Relaxed structures: Ga5AlPAs5

A uniaxial stress strained Ga5AlPAs5 along [1-100]. Positive strain is tensile. Indices refer to the conventional cell of the ordered crystal (P3m1). The atoms and the rest of the lattice relaxed, so that the only stress is the imposed one.

Ga5AlPAs5 (P3m1), +0.5% uniaxial strain along [1-100], relaxed in PBE (VASP):
{"group": "Cm", "cell": {"a": 6.999, "b": 4.015, "c": 19.871, "beta": 90.0}, "sites": [["Al", "2a", 0.4998, 0.5, 0.4996], ["As", "2a", 0.0008, 0, 0.71], ["As", "2a", 0.0008, 0, 0.3743], ["As", "2a", 0.3324, 0, 0.5415], ["As", "2a", 0.3326, 0, 0.8783], ["As", "2a", 0.3326, 0, 0.2057], ["Ga", "2a", 0.3334, 0, 0.6671], ["Ga", "2a", 0.3335, 0, 0.3311], ["Ga", "2a", 0.3335, 0, 0.0041], ["Ga", "2a", 0.4999, 0.5, 0.8356], ["Ga", "2a", 0.4999, 0.5, 0.1627], ["P", "2a", 0.0007, 0, 0.0419]]}

Ga5AlPAs5 (P3m1), +1% uniaxial strain along [1-100], relaxed in PBE (VASP):
{"group": "Cm", "cell": {"a": 7.034, "b": 4.009, "c": 19.858, "beta": 90.01}, "sites": [["Al", "2a", 0.4997, 0.5, 0.4997], ["As", "2a", 0.0015, 0, 0.7099], ["As", "2a", 0.0016, 0, 0.3742], ["As", "2a", 0.3316, 0, 0.5415], ["As", "2a", 0.3318, 0, 0.8783], ["As", "2a", 0.3319, 0, 0.2057], ["Ga", "2a", 0.3336, 0, 0.6672], ["Ga", "2a", 0.3337, 0, 0.3312], ["Ga", "2a", 0.3338, 0, 0.0042], ["Ga", "2a", 0.4997, 0.5, 0.8356], ["Ga", "2a", 0.4998, 0.5, 0.1628], ["P", "2a", 0.0014, 0, 0.0419]]}

Ga5AlPAs5 (P3m1), +1.5% uniaxial strain along [1-100], relaxed in PBE (VASP):
{"group": "Cm", "cell": {"a": 7.069, "b": 4.004, "c": 19.845, "beta": 90.01}, "sites": [["Al", "2a", 0.4995, 0.5, 0.4997], ["As", "2a", 0.0023, 0, 0.7099], ["As", "2a", 0.0024, 0, 0.3742], ["As", "2a", 0.3308, 0, 0.5414], ["As", "2a", 0.3311, 0, 0.8782], ["As", "2a", 0.3311, 0, 0.2056], ["Ga", "2a", 0.3337, 0, 0.6672], ["Ga", "2a", 0.3338, 0, 0.3313], ["Ga", "2a", 0.334, 0, 0.0042], ["Ga", "2a", 0.4996, 0.5, 0.8357], ["Ga", "2a", 0.4997, 0.5, 0.1628], ["P", "2a", 0.002, 0, 0.0418]]}

Ga5AlPAs5 (P3m1), +1.5% uniaxial strain along [1-100], other dimensions held, relaxed in PBE (VASP):
{"group": "Cm", "cell": {"a": 7.069, "b": 4.021, "c": 19.883, "beta": 90.0}, "sites": [["Al", "2a", 0.4996, 0.5, 0.4997], ["As", "2a", 0.0018, 0, 0.7098], ["As", "2a", 0.0018, 0, 0.3742], ["As", "2a", 0.3314, 0, 0.5414], ["As", "2a", 0.3316, 0, 0.2056], ["As", "2a", 0.3316, 0, 0.8782], ["Ga", "2a", 0.3337, 0, 0.6672], ["Ga", "2a", 0.3337, 0, 0.3313], ["Ga", "2a", 0.3339, 0, 0.0042], ["Ga", "2a", 0.4997, 0.5, 0.1629], ["Ga", "2a", 0.4997, 0.5, 0.8357], ["P", "2a", 0.0016, 0, 0.0419]]}
